Relaxed structures from a DFT study of Si on O's site in LiTaO3 (R3c)

They can include metastable forms and reference structures, such as a clean host or a free molecule. Learned potentials proposed many of the starting structures, and made any amorphous part.

A periodic cell (Li16O47SiTa16, charge +6), relaxed in DD-RSH-CAM:
80
Lattice="5.1374 -8.8982 0 -5.1374 -8.8982 0 -5.1374 -2.9661 -9.201" pbc="T T T"
Li -2.583 -7.443 -9.141
Ta -7.73 -10.419 -8.871
Ta -5.112 -6.062 -8.557
Ta -5.249 -14.83 -8.458
Ta -2.622 -10.335 -8.425
Li -5.127 -17.781 -7.608
O -1.632 -15.137 -7.462
O -4.709 -13.221 -7.46
O -1.964 -8.843 -7.46
O -4.126 -7.256 -7.476
O -4.175 -16.07 -7.433
O -6.789 -15.091 -7.394
O -1.507 -11.584 -7.369
O -4.238 -10.582 -7.406
O -4.416 -4.539 -7.435
O -4.101 -19.416 -7.269
O -6.983 -11.499 -7.295
O -7.254 -9.065 -7.263
Li -2.674 -13.308 -7.06
Li -5.171 -8.871 -6.917
Li -7.597 -13.439 -6.848
Ta 0.044 -12.113 -6.413
Ta -2.586 -16.219 -6.223
Ta -5.171 -11.856 -6.168
Si -7.835 -10.352 -6.185
Ta -2.603 -7.466 -6.131
O -6.268 -10.35 -5.265
O -3.473 -2.794 -5.262
O -3.497 -17.947 -5.204
O -3.254 -14.787 -5.169
O -6.23 -13.129 -5.176
O -3.706 -8.721 -5.172
O -0.987 -13.047 -5.143
O -3.632 -12.053 -5.115
O -0.959 -7.787 -5.116
O -6.174 -7.619 -5.135
O -3.161 -5.896 -5.135
Li -5.234 -14.828 -5.043
Li 0.018 -14.801 -4.587
Li -2.885 -10.332 -4.446
Ta -2.61 -13.348 -3.893
Li 2.545 -10.416 -3.922
Ta -5.26 -8.819 -3.849
Ta 0.114 -8.786 -3.756
Ta -2.518 -4.487 -3.791
O -1.56 -9.232 -2.984
O -1.599 -14.613 -2.884
O 0.917 -13.574 -2.904
O -1.988 -11.828 -2.9
O -4.173 -10.156 -2.93
Li -2.594 -7.488 -2.94
O -4.205 -13.545 -2.817
O 1.003 -10.182 -2.799
O -4.599 -7.39 -2.844
O 0.713 -7.369 -2.814
O -1.571 -5.774 -2.849
O -2.004 -2.944 -2.787
O -1.629 -18.05 -2.734
Li -5.174 -11.782 -2.425
Li 0.013 -11.845 -2.375
Li 2.627 -7.419 -2.168
Ta -0.098 -14.753 -1.611
Ta -2.577 -10.466 -1.639
Ta 0.05 -5.856 -1.59
Ta 2.529 -10.416 -1.399
Li -5.262 -8.887 -0.786
O -3.294 -8.878 -0.657
O -1.052 -16.056 -0.564
O -3.628 -11.712 -0.619
O -0.988 -7.282 -0.589
O -0.671 -13.285 -0.543
O 1.498 -11.67 -0.469
O -1.037 -10.584 -0.543
O 1.582 -6.161 -0.526
O -3.595 -6.081 -0.49
O -0.704 -4.477 -0.519
O -0.967 -1.73 -0.474
O 1.963 -8.871 -0.449
Li 0.055 -8.947 -0.074
Li 2.463 -13.282 -0.042

A periodic cell (Li16O47SiTa16, charge +5, net moment 1 μB), relaxed in DD-RSH-CAM:
80
Lattice="5.1374 -8.8982 0 -5.1374 -8.8982 0 -5.1374 -2.9661 -9.201" pbc="T T T"
Li -7.672 -16.287 -9.198
Li -5.125 -11.88 -9.194
Ta -7.649 -10.324 -8.533
Ta -2.633 -10.344 -8.517
Ta -5.125 -6.031 -8.532
Ta -5.147 -14.807 -8.353
O -4.221 -19.395 -7.506
O -1.55 -15.033 -7.474
O -1.627 -11.723 -7.485
O -6.736 -11.612 -7.489
O -4.228 -10.603 -7.509
O -1.98 -8.894 -7.492
O -7.085 -8.813 -7.514
O -4.1 -7.253 -7.514
O -4.365 -4.465 -7.536
O -4.097 -16.082 -7.434
O -6.747 -15.084 -7.406
O -4.556 -13.282 -7.417
Li -5.165 -17.667 -7.05
Li -7.56 -13.383 -6.984
Li -2.652 -13.407 -6.995
Li -5.143 -8.89 -6.88
Ta 0.044 -11.917 -6.655
Ta -2.527 -16.356 -6.183
Ta -5.133 -11.763 -6.179
Ta -2.64 -7.444 -6.165
O -3.58 -17.592 -5.157
O -3.091 -14.711 -5.232
O -6.257 -13.096 -5.23
O -5.786 -10.298 -5.187
O -3.624 -8.716 -5.181
O -0.945 -7.775 -5.218
O -6.073 -7.632 -5.177
O -0.855 -12.934 -5.081
O -3.566 -12.053 -5.125
O 1.364 -11.989 -5.066
O -3.187 -5.908 -5.147
Li -5.137 -14.798 -4.908
Li -2.581 -19.265 -4.647
Li -5.139 -5.975 -4.634
Li -2.757 -10.336 -4.487
Ta -2.639 -13.391 -3.908
Si 0.026 -11.976 -3.924
Ta -5.175 -8.877 -3.864
Ta -0.005 -8.781 -3.868
Ta -2.473 -4.467 -3.907
O 0.686 -10.544 -3.154
O -1.54 -11.829 -3.074
O 0.764 -13.233 -3.019
O -1.663 -18.06 -2.876
O -1.575 -14.598 -2.894
O -4.189 -13.542 -2.872
O -4.091 -10.16 -2.891
O -1.626 -9.142 -2.946
O 0.64 -7.388 -2.855
O -4.577 -7.33 -2.879
O -1.581 -5.735 -2.882
O -1.986 -2.927 -2.892
Li -5.099 -11.808 -2.368
Li -2.536 -16.339 -2.292
Li -2.637 -7.402 -2.342
Li -0.014 -11.83 -1.674
Ta -2.534 -10.327 -1.55
Ta 0.002 -5.911 -1.573
Ta -0.073 -14.804 -1.545
Ta 2.63 -10.432 -1.519
Li -5.121 -8.867 -0.761
O -3.56 -11.676 -0.673
O -1.036 -16.099 -0.613
O 1.944 -8.867 -0.646
O -3.16 -8.84 -0.625
O -1.01 -7.207 -0.601
O -3.532 -6.131 -0.648
O 1.609 -6.15 -0.585
O -0.638 -4.405 -0.597
O -0.927 -1.698 -0.589
O -0.599 -13.279 -0.536
O 1.534 -11.64 -0.55
O -0.951 -10.608 -0.534
Li 2.498 -13.331 -0.005

A periodic cell (Li16O47SiTa16, charge +4), relaxed in DD-RSH-CAM:
80
Lattice="5.1374 -8.8982 0 -5.1374 -8.8982 0 -5.1374 -2.9661 -9.201" pbc="T T T"
Li -7.691 -16.294 -9.2
Li -2.61 -16.295 -9.196
Ta -7.652 -10.332 -8.538
Ta -2.656 -10.331 -8.532
Ta -5.121 -5.975 -8.495
Ta -5.154 -14.807 -8.358
O -4.231 -19.372 -7.501
O -1.574 -15.044 -7.482
O -1.654 -11.689 -7.466
O -6.739 -11.615 -7.492
O -4.237 -10.6 -7.515
O -1.985 -8.875 -7.525
O -7.092 -8.818 -7.521
O -4.108 -7.249 -7.506
O -4.425 -4.468 -7.456
O -4.108 -16.084 -7.436
O -6.753 -15.068 -7.407
O -4.55 -13.278 -7.432
Li -5.181 -17.65 -7.052
Li -2.641 -13.398 -6.978
Li -7.621 -13.36 -6.934
Li -5.15 -8.892 -6.897
Ta -0.009 -11.828 -6.59
Ta -2.53 -16.352 -6.183
Ta -5.135 -11.785 -6.17
Ta -2.639 -7.446 -6.169
O -3.559 -17.606 -5.158
O -3.115 -14.734 -5.226
O -6.246 -13.098 -5.221
O -5.778 -10.302 -5.19
O -3.613 -8.729 -5.185
O -0.936 -7.81 -5.244
O -6.069 -7.635 -5.184
O -0.87 -13.042 -5.073
O -3.556 -12.065 -5.14
O -3.167 -5.937 -5.131
O -3.678 -3.156 -5.082
Li -5.151 -14.807 -4.829
Li -7.702 -10.379 -4.66
Li -5.131 -5.946 -4.662
Li -2.694 -10.355 -4.517
Si -0.001 -11.858 -4.011
Ta -2.597 -13.398 -3.919
Ta -5.163 -8.879 -3.867
Ta 0.005 -8.829 -3.892
Ta -2.513 -4.435 -3.904
O -1.569 -11.819 -3.061
O 0.789 -10.526 -3.081
O 0.745 -13.19 -3.043
O -1.645 -18.055 -2.874
O -1.585 -14.621 -2.879
O -4.176 -13.549 -2.881
O -4.091 -10.165 -2.889
O -1.615 -9.156 -2.948
O 0.615 -7.407 -2.875
O -4.566 -7.327 -2.888
O -1.588 -5.731 -2.881
O -1.947 -2.934 -2.877
Li -5.095 -11.821 -2.343
Li -2.618 -7.4 -2.349
Li 2.577 -7.445 -2.301
Li 0.008 -11.862 -1.712
Ta -0.073 -14.805 -1.553
Ta -2.527 -10.34 -1.563
Ta -0.019 -5.888 -1.597
Ta 2.606 -10.435 -1.535
Li -5.128 -8.878 -0.738
O 1.943 -8.865 -0.651
O -3.532 -6.125 -0.653
O -1.027 -16.099 -0.612
O -3.558 -11.662 -0.649
O -3.158 -8.844 -0.631
O -1.018 -7.2 -0.602
O 1.603 -6.156 -0.606
O -0.613 -4.397 -0.591
O -0.943 -1.699 -0.585
O -0.603 -13.281 -0.54
O 1.541 -11.65 -0.544
O -0.941 -10.613 -0.549
Li 0.003 -8.905 -0.001

A periodic cell (Li16O47SiTa16, charge +3, net moment 1 μB), relaxed in DD-RSH-CAM:
80
Lattice="5.1374 -8.8982 0 -5.1374 -8.8982 0 -5.1374 -2.9661 -9.201" pbc="T T T"
Li -5.124 -11.906 -9.154
Li -2.541 -7.422 -9.123
Ta -5.143 -14.818 -8.46
Ta -2.616 -10.363 -8.458
Ta -7.605 -10.342 -8.519
Ta -5.126 -6.058 -8.543
Li -5.179 -17.706 -8.007
O -7.029 -8.818 -7.557
O -4.373 -4.448 -7.649
O -4.078 -16.108 -7.512
O -6.746 -15.088 -7.46
O -4.574 -13.283 -7.492
O -6.701 -11.649 -7.49
O -4.202 -10.61 -7.467
O -1.959 -8.862 -7.471
O -4.115 -7.239 -7.485
O -4.155 -19.276 -7.357
O -1.577 -15 -7.428
O -1.636 -11.762 -7.438
Li -7.61 -13.379 -6.953
Li -2.794 -13.416 -6.842
Li -5.109 -8.901 -6.823
Ta -0.203 -12.346 -6.369
Ta -2.499 -16.257 -6.219
Ta -5.16 -11.853 -6.155
Ta -2.542 -7.421 -6.139
Si 0.83 -10.206 -5.7
O -3.356 -17.831 -5.262
O 1.458 -11.751 -5.271
O -3.227 -14.856 -5.171
O -6.244 -13.104 -5.196
O -3.538 -12.172 -5.189
O -5.699 -10.319 -5.17
O -3.572 -8.683 -5.159
O -6.07 -7.637 -5.178
O -3.213 -5.81 -5.236
O -1.052 -13.337 -5.082
O -0.959 -7.636 -5.098
Li -5.158 -14.803 -4.689
Li -5.11 -6.02 -4.519
Li -2.807 -10.431 -4.424
Li -7.4 -10.413 -4.303
Ta -5.137 -8.872 -3.854
Ta -2.628 -13.378 -3.806
Ta -2.583 -4.496 -3.835
Ta -0.105 -8.809 -3.705
O -1.616 -18.045 -2.876
O 0.89 -13.56 -2.901
O -4.277 -13.543 -2.869
O -1.998 -11.827 -2.914
O -4.142 -10.183 -2.87
O -1.718 -9.159 -2.898
O -4.535 -7.341 -2.883
O 0.693 -7.298 -2.883
O -1.609 -5.732 -2.875
O -2.026 -2.897 -2.931
O -1.64 -14.664 -2.797
O 0.948 -10.124 -2.821
Li -5.204 -11.805 -2.358
Li -0.024 -11.822 -2.328
Li 2.587 -7.469 -2.271
Li -2.643 -7.418 -2.238
Ta -0.036 -14.819 -1.596
Ta 0.038 -5.921 -1.576
Ta -2.612 -10.413 -1.518
Ta 2.54 -10.391 -1.529
O -3.594 -11.759 -0.62
O 1.535 -11.678 -0.582
O -0.973 -10.64 -0.586
O -3.199 -8.864 -0.571
O 1.975 -8.832 -0.576
O -1.022 -7.246 -0.642
O -3.567 -6.174 -0.552
O -0.68 -4.441 -0.58
O -0.952 -1.754 -0.608
O -0.989 -16.103 -0.5
O -0.608 -13.363 -0.493
O 1.597 -6.149 -0.532
Li -5.152 -8.941 -0.309
Li 2.491 -13.37 -0.034

A periodic cell (Li16O47SiTa16, charge +2), relaxed in DD-RSH-CAM:
80
Lattice="5.1374 -8.8982 0 -5.1374 -8.8982 0 -5.1374 -2.9661 -9.201" pbc="T T T"
Li -2.599 -16.301 -9.189
Li -5.205 -11.884 -9.157
Ta -5.132 -14.805 -8.481
Ta -2.567 -10.585 -8.508
Ta -5.116 -6.04 -8.51
Ta -7.691 -10.328 -8.448
Li -5.021 -17.599 -8.261
O -4.365 -4.416 -7.72
O -1.552 -11.878 -7.578
O -4.049 -16.078 -7.532
O -6.735 -15.159 -7.483
O -4.578 -13.28 -7.491
O -6.735 -11.643 -7.46
O -4.152 -10.625 -7.451
O -7.066 -8.833 -7.482
O -4.023 -7.276 -7.546
O -1.522 -15.011 -7.438
O -4.279 -19.233 -7.321
O -1.567 -9.187 -7.153
Li -7.583 -13.39 -6.997
Li -2.677 -13.428 -6.868
Li -5.074 -8.879 -6.885
Ta 0.031 -12.346 -6.223
Si -0.39 -9.917 -6.182
Ta -2.568 -16.293 -6.138
Ta -5.158 -11.848 -6.145
Ta -2.545 -7.362 -6.071
O -3.21 -14.752 -5.207
O -6.196 -13.15 -5.193
O -3.549 -12.101 -5.155
O -5.77 -10.327 -5.179
O -3.577 -8.705 -5.192
O -6.047 -7.622 -5.183
O -3.26 -5.869 -5.194
O -3.574 -3.209 -5.174
O -3.46 -17.518 -5.052
O -1.042 -13.312 -5.108
O -1.011 -7.451 -5.019
Li -5.13 -14.76 -4.564
Li 2.506 -10.403 -4.618
Li -5.162 -6.022 -4.536
Li -2.785 -10.389 -4.405
Ta -5.177 -8.891 -3.889
Ta -2.634 -13.339 -3.83
Ta 0.028 -8.807 -3.809
Ta -2.562 -4.473 -3.844
O -1.619 -18.007 -2.853
O 0.919 -13.569 -2.869
O -1.962 -11.812 -2.919
O -4.118 -10.161 -2.905
O 0.998 -10.192 -2.935
O -1.614 -9.175 -2.933
O -4.527 -7.357 -2.895
O 0.663 -7.271 -2.851
O -1.966 -2.914 -2.927
O -1.62 -14.651 -2.832
O -4.234 -13.548 -2.843
O -1.588 -5.718 -2.835
Li -2.563 -16.325 -2.317
Li -5.13 -11.823 -2.28
Li -0.017 -11.819 -2.338
Li -2.564 -7.435 -2.292
Ta -0.033 -14.839 -1.655
Ta -2.595 -10.366 -1.556
Ta 2.584 -10.443 -1.614
Ta 0.042 -5.945 -1.521
O -3.581 -11.713 -0.672
O 1.526 -11.671 -0.62
O -0.968 -10.625 -0.578
O 1.929 -8.882 -0.596
O -3.183 -8.837 -0.578
O -0.643 -4.427 -0.569
O -0.957 -1.781 -0.646
O -1.014 -16.105 -0.533
O -0.602 -13.385 -0.493
O -1.06 -7.205 -0.549
O -3.611 -6.157 -0.494
O 1.62 -6.171 -0.48
Li -0.019 -0.111 -0.108
Li -2.573 -13.291 -0.044

A periodic cell (Li16O47SiTa16, charge +1, net moment 1 μB), relaxed in DD-RSH-CAM:
80
Lattice="5.1374 -8.8982 0 -5.1374 -8.8982 0 -5.1374 -2.9661 -9.201" pbc="T T T"
Li -2.579 -16.31 -9.168
Li -5.203 -11.9 -9.181
Ta -5.117 -14.827 -8.466
Ta -2.581 -10.58 -8.542
Ta -7.668 -10.387 -8.47
Ta -5.138 -6.044 -8.503
Li -5.003 -17.818 -8.036
O -1.562 -11.864 -7.664
O -4.405 -4.459 -7.679
O -4.153 -19.61 -7.595
O -4.077 -16.136 -7.534
O -6.751 -15.146 -7.49
O -1.572 -15.073 -7.483
O -4.532 -13.323 -7.478
O -6.645 -11.697 -7.519
O -4.149 -10.622 -7.464
O -7.082 -8.877 -7.457
O -4.047 -7.278 -7.536
O -1.665 -9.156 -7.136
Li -7.579 -13.384 -7.007
Li -2.581 -13.422 -6.864
Li -5.082 -8.891 -6.868
Ta 0.13 -12.156 -6.278
Ta -5.146 -11.853 -6.157
Ta -2.601 -16.342 -6.143
Ta -2.563 -7.323 -6.065
Si -1.015 -9.997 -5.815
O -3.164 -14.754 -5.221
O -6.177 -13.154 -5.199
O -0.989 -13.204 -5.196
O -3.543 -12.112 -5.17
O -5.749 -10.332 -5.184
O -3.61 -8.656 -5.175
O -6.083 -7.629 -5.172
O -3.273 -5.826 -5.196
O -3.504 -3.157 -5.172
O -3.544 -17.54 -5.084
O -1.019 -7.413 -5.031
Li -0.055 -14.853 -4.555
Li -5.09 -14.76 -4.551
Li 2.49 -10.355 -4.619
Li -2.902 -10.438 -4.327
Ta -2.581 -13.329 -3.877
Ta -5.178 -8.867 -3.873
Ta -0.018 -8.818 -3.767
Ta -2.547 -4.45 -3.846
O -1.946 -11.775 -2.95
O -1.644 -17.996 -2.868
O -1.555 -14.625 -2.886
O -4.176 -13.533 -2.875
O 0.944 -13.545 -2.867
O -4.134 -10.161 -2.895
O 0.972 -10.2 -2.928
O -4.526 -7.356 -2.877
O 0.672 -7.228 -2.905
O -1.951 -2.896 -2.917
O -1.607 -9.084 -2.789
O -1.57 -5.694 -2.846
Li -2.555 -16.284 -2.362
Li -5.108 -11.84 -2.269
Li -0.011 -11.822 -2.324
Li -2.555 -7.425 -2.244
Ta 0.003 -14.814 -1.618
Ta -2.578 -10.384 -1.552
Ta 2.593 -10.435 -1.608
Ta 0.061 -5.943 -1.546
O -3.588 -11.715 -0.658
O 1.537 -11.671 -0.612
O -0.96 -10.655 -0.565
O -3.152 -8.85 -0.62
O 1.898 -8.864 -0.636
O -0.989 -7.224 -0.608
O -0.632 -4.41 -0.605
O -0.962 -1.754 -0.634
O -1.002 -16.071 -0.531
O -0.611 -13.366 -0.515
O -3.559 -6.147 -0.52
O 1.65 -6.141 -0.515
Li -2.576 -13.284 -0.033
Li -5.088 -8.939 -0.007

A periodic cell (Li16O47SiTa16), relaxed in DD-RSH-CAM:
80
Lattice="5.1374 -8.8982 0 -5.1374 -8.8982 0 -5.1374 -2.9661 -9.201" pbc="T T T"
Li -10.215 -11.917 -9.18
Li -7.677 -7.416 -9.168
Ta -2.58 -10.58 -8.563
Ta -5.112 -14.843 -8.469
Ta -7.654 -10.398 -8.484
Ta -5.119 -6.032 -8.528
Li -4.99 -17.848 -7.97
O -1.563 -11.872 -7.697
O -4.438 -4.45 -7.665
O -4.139 -19.629 -7.64
O -4.038 -7.278 -7.556
O -4.079 -16.151 -7.534
O -6.746 -15.14 -7.505
O -1.57 -15.08 -7.523
O -4.517 -13.333 -7.491
O -6.64 -11.71 -7.527
O -4.149 -10.635 -7.484
O -7.067 -8.881 -7.472
O -1.701 -9.146 -7.17
Li -7.621 -13.378 -6.972
Li -2.561 -13.434 -6.886
Li -5.077 -8.892 -6.888
Ta 0.104 -12.097 -6.264
Ta -2.569 -16.34 -6.151
Ta -5.137 -11.868 -6.167
Ta -2.554 -7.352 -6.093
Si -1.03 -9.99 -5.816
O -3.155 -14.747 -5.248
O -6.163 -13.168 -5.21
O -0.979 -13.238 -5.196
O -3.547 -12.124 -5.173
O -5.747 -10.34 -5.203
O -3.621 -8.654 -5.192
O -6.041 -7.617 -5.197
O -3.254 -5.844 -5.215
O -3.486 -3.183 -5.189
O -1.001 -7.425 -5.072
O -3.452 -17.499 -5.039
Li -0.024 -14.856 -4.593
Li 2.495 -10.369 -4.636
Li -5.067 -14.796 -4.547
Li -2.848 -10.457 -4.333
Ta -2.554 -13.342 -3.895
Ta -5.165 -8.88 -3.887
Ta -0.03 -8.891 -3.864
Ta -2.55 -4.462 -3.867
O -1.936 -11.795 -2.951
O 0.978 -10.242 -2.965
O -1.637 -18.006 -2.89
O -1.555 -14.648 -2.888
O -4.162 -13.553 -2.895
O 0.946 -13.56 -2.883
O -4.127 -10.172 -2.914
O -4.518 -7.372 -2.882
O 0.637 -7.251 -2.937
O -1.574 -5.707 -2.86
O -1.941 -2.912 -2.934
O -1.606 -9.082 -2.749
Li -2.591 -16.315 -2.454
Li -5.085 -11.861 -2.264
Li -0.012 -11.839 -2.317
Li -2.533 -7.433 -2.251
Ta 0.011 -14.831 -1.619
Ta -2.547 -10.359 -1.576
Ta 2.589 -10.446 -1.633
Ta 0.069 -5.97 -1.589
O -3.583 -11.705 -0.667
O 1.9 -8.873 -0.662
O -0.962 -1.758 -0.661
O 1.548 -11.681 -0.623
O -0.942 -10.668 -0.575
O -3.159 -8.856 -0.623
O -0.981 -7.235 -0.617
O -0.607 -4.418 -0.63
O -0.984 -16.081 -0.532
O -0.606 -13.367 -0.538
O 1.66 -6.156 -0.542
O -3.542 -6.147 -0.539
Li -2.58 -13.289 -0.076
Li -0.052 -8.945 -0.013

A periodic cell (Li16O47SiTa16, charge -1, net moment 1 μB), relaxed in DD-RSH-CAM:
80
Lattice="5.1374 -8.8982 0 -5.1374 -8.8982 0 -5.1374 -2.9661 -9.201" pbc="T T T"
Li -7.648 -7.383 -9.165
Li -5.12 -3.033 -9.158
Li -2.596 -7.367 -9.134
Ta -2.625 -10.565 -8.595
Ta -7.646 -10.379 -8.458
Ta -5.093 -6.004 -8.456
Ta -5.116 -14.826 -8.448
Li -4.988 -17.824 -7.994
O -1.565 -11.825 -7.683
O -4.143 -19.599 -7.608
O -4.466 -4.432 -7.553
O -4.074 -16.141 -7.516
O -1.58 -15.075 -7.486
O -4.519 -13.319 -7.466
O -6.655 -11.703 -7.499
O -4.158 -10.615 -7.455
O -4.014 -7.229 -7.479
O -6.715 -15.158 -7.441
O -7.058 -8.871 -7.448
O -1.774 -9.078 -7.294
Li -2.538 -13.406 -6.883
Li -2.555 -4.508 -6.872
Li -5.042 -8.839 -6.84
Ta 0.046 -11.946 -6.222
Ta -2.572 -16.319 -6.139
Ta -5.152 -11.842 -6.143
Ta -2.421 -7.428 -5.994
Si -1.132 -9.877 -5.887
O -3.157 -14.735 -5.222
O -1.01 -13.189 -5.189
O -6.157 -13.139 -5.172
O -5.759 -10.323 -5.172
O -3.665 -8.642 -5.157
O -6.065 -7.599 -5.158
O -3.21 -5.891 -5.154
O -3.478 -3.199 -5.16
O -3.486 -17.504 -5.06
O -3.558 -12.101 -5.144
O -0.913 -7.173 -4.916
Li -5.133 -5.934 -4.67
Li 2.442 -10.371 -4.559
Li -5.009 -14.633 -4.488
Li -2.859 -10.424 -4.313
Ta -0.097 -8.846 -3.978
Ta -2.538 -13.325 -3.879
Ta -2.582 -4.454 -3.873
Ta -5.177 -8.864 -3.849
O -1.634 -17.979 -2.85
O -1.562 -14.637 -2.87
O -4.175 -13.559 -2.897
O 0.922 -13.54 -2.864
O -1.945 -11.793 -2.91
O -4.141 -10.173 -2.879
O 1.022 -10.16 -2.917
O -4.507 -7.363 -2.853
O -1.941 -2.905 -2.909
O -1.629 -9.102 -2.789
O 0.641 -7.296 -2.846
O -1.591 -5.664 -2.781
Li -2.612 -16.319 -2.421
Li 0.004 -11.763 -2.381
Li -2.531 -7.418 -2.226
Li 0.008 -2.963 -2.189
Ta 0.002 -14.816 -1.604
Ta 2.554 -10.446 -1.639
Ta -2.56 -10.347 -1.552
Ta 0.052 -5.968 -1.592
O -3.572 -11.678 -0.609
O 1.535 -11.684 -0.599
O -0.951 -10.653 -0.55
O 1.868 -8.877 -0.633
O -3.16 -8.84 -0.602
O -0.999 -7.233 -0.589
O -0.57 -4.405 -0.577
O -0.973 -1.748 -0.625
O -0.996 -16.09 -0.548
O -0.616 -13.38 -0.486
O -3.554 -6.137 -0.511
O 1.656 -6.139 -0.522
Li -0.068 -8.942 -0.031

A periodic cell (Li16O47SiTa16, charge -2), relaxed in DD-RSH-CAM:
80
Lattice="5.1374 -8.8982 0 -5.1374 -8.8982 0 -5.1374 -2.9661 -9.201" pbc="T T T"
Ta -5.147 -14.803 -8.459
Ta -7.624 -10.4 -8.517
Ta -5.094 -6.011 -8.446
Ta -2.402 -10.432 -8.263
O -1.48 -12.057 -7.782
O -1.949 -8.554 -7.819
O -4.098 -19.643 -7.643
Li -4.97 -17.892 -7.568
O -4.443 -4.477 -7.564
O -4.115 -16.146 -7.539
O -1.622 -15.11 -7.517
O -4.476 -13.301 -7.497
O -6.628 -11.687 -7.528
O -4.117 -10.612 -7.457
O -7.072 -8.894 -7.473
O -6.699 -14.998 -7.434
O -4.123 -7.226 -7.441
Li -2.547 -13.458 -6.943
Li -5.071 -8.869 -6.813
Li -2.597 -4.533 -6.806
Ta -0.039 -11.901 -6.304
Ta -2.602 -16.349 -6.173
Ta -5.144 -11.864 -6.173
Ta -2.373 -7.555 -6.137
Si -1.339 -10.003 -5.775
O -3.57 -17.614 -5.172
O -3.199 -14.809 -5.215
O -1.033 -13.265 -5.219
O -6.183 -13.104 -5.197
O -5.712 -10.319 -5.202
O -6.136 -7.614 -5.163
O -3.151 -5.881 -5.197
O -3.601 -3.193 -5.219
O -3.586 -12.179 -5.14
O -3.708 -8.542 -5.148
O -0.89 -7.256 -4.992
Li -5.052 -5.967 -4.775
Li -5.088 -14.648 -4.495
Li 2.462 -10.452 -4.519
Li -2.982 -10.63 -4.254
Ta -2.499 -13.409 -3.907
Ta -5.171 -8.846 -3.858
Ta -0.036 -8.821 -3.895
Ta -2.61 -4.501 -3.904
O -2.031 -2.878 -2.971
O -1.647 -17.971 -2.875
O -4.178 -13.605 -2.909
O 0.905 -13.568 -2.899
O -1.985 -11.833 -2.92
O -4.148 -10.174 -2.885
O 0.976 -10.129 -2.916
O 0.644 -7.34 -2.877
O -1.585 -14.668 -2.82
O -1.613 -9.11 -2.846
O -4.522 -7.366 -2.843
O -1.585 -5.671 -2.837
Li 0.028 -11.827 -2.36
Li -2.527 -7.409 -2.294
Li -0.081 -2.965 -2.254
Li 2.526 -7.451 -2.071
Ta 0.014 -14.814 -1.567
Ta -2.553 -10.396 -1.553
Ta 2.583 -10.37 -1.569
Ta 0.09 -5.937 -1.564
O -0.913 -1.794 -0.702
O -0.576 -13.27 -0.613
O -3.538 -11.712 -0.602
O 1.565 -11.651 -0.6
O -0.927 -10.598 -0.587
O -3.162 -8.864 -0.646
O 2.022 -8.842 -0.577
O -0.984 -7.258 -0.637
O 1.634 -6.23 -0.571
O -3.497 -6.128 -0.566
O -0.587 -4.43 -0.591
O -0.934 -16.081 -0.484
Li 2.596 -13.297 -0.001
Li 0.123 -8.854 -0.001
Li 2.577 -4.517 -0.033
Li 0.019 -0.093 -0.018

A periodic cell (Li16O47SiTa16, charge +1, net moment 1 μB), relaxed in DD-RSH-CAM:
80
Lattice="5.1374 -8.8982 0 -5.1374 -8.8982 0 -5.1374 -2.9661 -9.201" pbc="T T T"
Li -5.156 -11.855 -9.162
Ta -5.137 -14.801 -8.493
Ta -2.562 -10.498 -8.464
Ta -7.68 -10.324 -8.456
Ta -5.099 -6.043 -8.523
Li -5.012 -17.598 -8.253
O -4.312 -4.44 -7.727
O -4.013 -7.296 -7.571
O -4.037 -16.063 -7.538
O -6.725 -15.158 -7.48
O -4.576 -13.277 -7.499
O -1.504 -11.908 -7.498
O -6.732 -11.637 -7.462
O -7.048 -8.821 -7.493
O -1.495 -14.997 -7.429
O -4.174 -10.607 -7.44
O -4.242 -19.195 -7.336
O -1.502 -9.179 -7.084
Li -7.603 -13.369 -6.925
Li -2.686 -13.422 -6.911
Li -5.07 -8.878 -6.895
Ta -0.036 -12.396 -6.263
Ta -5.152 -11.849 -6.153
Si -0.317 -9.942 -6.153
Ta -2.56 -16.291 -6.146
Ta -2.526 -7.387 -6.084
O -3.209 -14.752 -5.214
O -6.189 -13.152 -5.206
O -3.541 -12.097 -5.16
O -5.776 -10.334 -5.173
O -3.578 -8.715 -5.197
O -6.036 -7.617 -5.19
O -3.248 -5.899 -5.204
O -3.572 -3.252 -5.212
O -3.439 -17.518 -5.06
O -1.034 -13.339 -5.053
O -1.003 -7.466 -5.019
Li 2.487 -10.442 -4.615
Li -0.012 -5.869 -4.553
Li -5.127 -6.034 -4.529
Li -2.786 -10.384 -4.409
Ta -5.188 -8.896 -3.895
Ta -2.584 -4.441 -3.861
Ta -2.638 -13.349 -3.823
Ta 0.035 -8.811 -3.806
O -1.615 -17.999 -2.858
O 0.903 -13.574 -2.877
O -4.262 -13.527 -2.87
O -1.966 -11.816 -2.917
O -4.12 -10.157 -2.906
O 1 -10.199 -2.94
O -1.616 -9.18 -2.943
O -4.53 -7.354 -2.902
O 0.655 -7.254 -2.894
O -1.61 -5.724 -2.866
O -1.98 -2.909 -2.937
O -1.647 -14.654 -2.798
Li -0.007 -11.829 -2.352
Li -2.563 -7.422 -2.328
Li -0.032 -2.915 -2.281
Li 2.527 -7.428 -2.217
Ta -0.037 -14.851 -1.65
Ta -2.595 -10.363 -1.559
Ta 2.566 -10.389 -1.579
Ta 0.022 -5.931 -1.552
O -3.571 -11.725 -0.688
O 1.523 -11.68 -0.625
O -0.966 -10.615 -0.584
O 1.932 -8.887 -0.619
O -3.187 -8.836 -0.582
O -1.066 -7.205 -0.566
O 1.587 -6.18 -0.565
O -0.664 -4.412 -0.582
O -0.944 -1.774 -0.647
O -0.985 -16.113 -0.517
O -0.608 -13.386 -0.489
O -3.604 -6.142 -0.504
Li -2.594 -13.345 -0.072
Li -0.03 -0.11 -0.092
Li 2.539 -13.325 -0.015
